Relaxed structures: Hf2Zr2CN3

One point defect at a time was put into Hf2Zr2CN3: N-on-C antisite; N vacancy (next to 6 Hf). The perfect cell has 32 atoms. Its lattice was held, and the atoms relaxed.

A neutral N-on-C antisite in Hf2Zr2CN3 (P-6m2), 32-atom cell, relaxed in PBEsol (Quantum ESPRESSO):
{"group": "P-6m2", "cell": {"a": 6.387, "c": 11.2}, "sites": [["C", "3j", 0.5004, 0.0008, 0], ["Hf", "2h", "1/3", "2/3", 0.3761], ["Hf", "6n", 0.3335, 0.1667, 0.3758], ["N", "1a", 0, 0, 0], ["N", "1b", 0, 0, 0.5], ["N", "2i", "2/3", "1/3", 0.2578], ["N", "3k", 0.5003, 0.0006, 0.5], ["N", "6n", 0.1667, 0.3334, 0.2607], ["Zr", "2h", "1/3", "2/3", 0.1252], ["Zr", "6n", 0.3345, 0.1673, 0.1249]]}

A neutral N vacancy (next to 6 Hf) in Hf2Zr2CN3 (P-6m2), 32-atom cell, relaxed in PBEsol (Quantum ESPRESSO):
{"group": "P-6m2", "cell": {"a": 6.387, "c": 11.2}, "sites": [["C", "1a", 0, 0, 0], ["C", "3j", 0.5002, 0.0005, 0], ["Hf", "2h", "1/3", "2/3", 0.3759], ["Hf", "6n", 0.3403, 0.1702, 0.3743], ["N", "2i", "2/3", "1/3", 0.2595], ["N", "3k", 0.5013, 0.0026, 0.5], ["N", "6n", 0.1673, 0.3346, 0.2611], ["Zr", "2h", "1/3", "2/3", 0.1251], ["Zr", "6n", 0.3333, 0.1667, 0.1245]]}
